TiGe3 (Cmcm)

TiGe3 was built from ScGe3 (Cmcm) by replacing Sc by Ti.

Method
Our DFT code relaxed the cell in r2SCAN, with our DFT code's soft PAW datasets, plane waves to 500 eV, Gaussian smearing of 0.1 eV. That geometry also served for the hybrid HSE06 (our DFT code). A copy was also relaxed with PBEsol (GPAW) and the machine-learned potential MACE-MPA-0.

Computing times, on virtual CPUs of a shared AMD EPYC server
Method | k-points | One run
r2SCAN (our DFT code) | 9×9×9 | 88 s on 1 CPU
r2SCAN (VASP) | 9×9×9 | not given
PBEsol (GPAW) | 9×9×9 | not given
r2SCAN+SOC (our DFT code) | 9×9×9 | 2.5 min on 2 CPUs
HSE06 (our DFT code) | 7×7×7 | 47 s on 8 CPUs
MACE-MPA-0 | n/a | under 1 s on 1 CPU
One run is the wall time to compute the 8-atom cell from scratch, at fixed geometry with those k-points, plus any analysis of its bands, orbitals and charges, which differs between methods.

HSE06 tends to make a metal's bands too wide and its moments too large, so a GGA is often nearer to measurement. The density of states is a broadened average over interpolated bands, and can be 20% or more from the value at the Fermi level itself. A review of the runs doubts the density of states from HSE06 (our DFT code), as the k-mesh, or the interpolation on it, may be too coarse.

Structure
data_TiGe3
_symmetry_space_group_name_H-M 'Cmcm'
_symmetry_Int_Tables_number 63
_cell_length_a 3.742
_cell_length_b 19.004
_cell_length_c 3.771
_cell_angle_alpha 90
_cell_angle_beta 90
_cell_angle_gamma 90
loop_
_atom_site_label
_atom_site_fract_x
_atom_site_fract_y
_atom_site_fract_z
Ti1 0 0.0824 0.25
Ge1 0 0.4547 0.25
Ge2 0 0.6845 0.25
Ge3 0 0.1843 0.75

Stability
At 0 K, MACE-MPA-0 finds no imaginary vibration in a supercell of 32 atoms.

Properties
Method | Formation energy (eV/atom) | Volume per atom (Å³) | Bulk modulus (GPa) | Density of states at E_F (states/eV per atom)
r2SCAN | −0.185 | 16.76 | n/a | 0.34
HSE06 | n/a | n/a | n/a | 0.27
PBEsol | −0.307 | 16.44 | n/a | 0.38
MACE-MPA-0 | −0.236 | 16.76 | 106 | n/a

It has no band gap in r2SCAN, and the states at the Fermi level are mainly Ti d and Ge p. It has none in HSE06 either.